Relaxed structures: PdTe2

Biaxial strain was applied to a sheet of PdTe2 in its plane. Positive strain is tensile. Only the atoms relaxed in the strained cells.

A sheet of PdTe2, relaxed in optB88-vdW (CP2K):
6
Lattice="6.4858 0 0 0 6.0625 0 0 0 14.4778" pbc="T T F"
Te 2.408 0.666 6.305
Te 5.65 2.365 6.305
Pd 0 0 7.239
Pd 3.243 3.031 7.239
Te 0.835 3.697 8.173
Te 4.078 5.397 8.173

A sheet of PdTe2, -2% biaxial strain in its plane, relaxed in r2SCAN (VASP):
6
Lattice="6.2719 0 0 0 5.9594 0 0 0 14.4778" pbc="T T F"
Te 2.333 0.662 6.326
Te 5.469 2.317 6.326
Pd 0 0 7.239
Pd 3.136 2.98 7.239
Te 0.803 3.642 8.151
Te 3.939 5.297 8.151

A sheet of PdTe2, -2% biaxial strain in its plane, relaxed in PBEsol (VASP):
6
Lattice="6.2224 0 0 0 5.9189 0 0 0 14.4778" pbc="T T F"
Te 2.309 0.667 6.332
Te 5.42 2.292 6.332
Pd 0 0 7.239
Pd 3.111 2.959 7.239
Te 0.802 3.626 8.146
Te 3.913 5.252 8.146

A sheet of PdTe2, -1% biaxial strain in its plane, relaxed in r2SCAN (VASP):
6
Lattice="6.3359 0 0 0 6.0202 0 0 0 14.4778" pbc="T T F"
Te 2.346 0.687 6.357
Te 5.514 2.323 6.357
Pd 0 0 7.239
Pd 3.168 3.01 7.239
Te 0.821 3.697 8.121
Te 3.989 5.333 8.121

A sheet of PdTe2, -1% biaxial strain in its plane, relaxed in PBEsol (VASP):
6
Lattice="6.2859 0 0 0 5.9793 0 0 0 14.4778" pbc="T T F"
Te 2.321 0.692 6.363
Te 5.464 2.298 6.363
Pd 0 0 7.239
Pd 3.143 2.99 7.239
Te 0.822 3.681 8.115
Te 3.965 5.288 8.115

A sheet of PdTe2, +1% biaxial strain in its plane, relaxed in r2SCAN (VASP):
6
Lattice="6.4639 0 0 0 6.1418 0 0 0 14.4778" pbc="T T F"
Te 2.374 0.734 6.42
Te 5.606 2.337 6.42
Pd 0 0 7.239
Pd 3.232 3.071 7.239
Te 0.858 3.805 8.058
Te 4.09 5.408 8.058

A sheet of PdTe2, +1% biaxial strain in its plane, relaxed in PBEsol (VASP):
6
Lattice="6.4129 0 0 0 6.1001 0 0 0 14.4778" pbc="T T F"
Te 2.348 0.739 6.428
Te 5.554 2.311 6.428
Pd 0 0 7.239
Pd 3.206 3.05 7.239
Te 0.859 3.789 8.05
Te 4.065 5.361 8.05

A sheet of PdTe2, +2% biaxial strain in its plane, relaxed in r2SCAN (VASP):
6
Lattice="6.5279 0 0 0 6.2026 0 0 0 14.4778" pbc="T T F"
Te 2.389 0.756 6.452
Te 5.653 2.346 6.452
Pd 0 0 7.239
Pd 3.264 3.101 7.239
Te 0.875 3.857 8.026
Te 4.139 5.447 8.026

A sheet of PdTe2, +2% biaxial strain in its plane, relaxed in PBEsol (VASP):
6
Lattice="6.4764 0 0 0 6.1605 0 0 0 14.4778" pbc="T T F"
Te 2.361 0.761 6.461
Te 5.6 2.319 6.461
Pd 0 0 7.239
Pd 3.238 3.08 7.239
Te 0.877 3.841 8.017
Te 4.115 5.399 8.017

A sheet of PdTe2, +2% biaxial strain in its plane, relaxed in optB88-vdW (CP2K):
6
Lattice="6.6138 0 0 0 6.1813 0 0 0 14.4778" pbc="T T F"
Te 2.436 0.711 6.363
Te 5.743 2.38 6.363
Pd 0 0 7.239
Pd 3.307 3.091 7.239
Te 0.871 3.802 8.115
Te 4.178 5.47 8.115
